Cubic K3W4O12 from first principles

This crystal was modelled from Na3W4O12 (Im-3m) by replacing Na by K.

How was it computed?
The geometry is from PBEsol (420 eV cutoff) under symmetry constraints. Values from the machine-learned potential PET-OMAD-S follow a separate relaxation.

Computing times, on virtual CPUs of a shared Intel Xeon (Granite Rapids) server
Method | k-points | One run
PBEsol | 6×6×6 | 66 s on 1 CPU
r2SCAN | 6×6×6 | 39 s on 1 CPU
PET-OMAD-S | n/a | under 1 s on 1 CPU
One run is the wall time to compute the 19-atom cell from scratch, at fixed geometry with those k-points, plus any analysis of its bands, orbitals and charges, which differs between methods.

A machine-learned potential finds that this structure, once disturbed, distorts and gains at least 12 meV per atom. The density of states is a broadened average over interpolated bands, and can be 20% or more from the value at the Fermi level itself.

Where are the atoms?
{"space_group": "Im-3m (No. 229)", "abc_angstrom": [7.773, 7.773, 7.773], "angles": [90, 90, 90], "sites": [["O", "24h", 0, 0.251, 0.251], ["K", "6b", 0, 0, 0.5], ["W", "8c", 0.25, 0.25, 0.25]]}

What does the calculation predict?
Formation energy (eV/atom): PBEsol gives −2.245
Volume per atom (Å³): PBEsol gives 12.36, PET-OMAD-S gives 12.42
Bulk modulus (GPa): PBEsol gives 228, PET-OMAD-S gives 217
Density of states within 0.4 eV of E_F (states/eV per atom): PBEsol gives 0.17
Shear modulus (GPa): PBEsol gives 135, PET-OMAD-S gives 127
Debye temperature from elasticity (K): PBEsol gives 612, PET-OMAD-S gives 594
Highest phonon at Γ (cm⁻¹): PBEsol gives 814, PET-OMAD-S gives 804

It has no band gap in PBEsol, and the states at the Fermi level are mainly W d.

What is known of its stability?
At 0 K, PBEsol finds no imaginary vibration at the zone centre.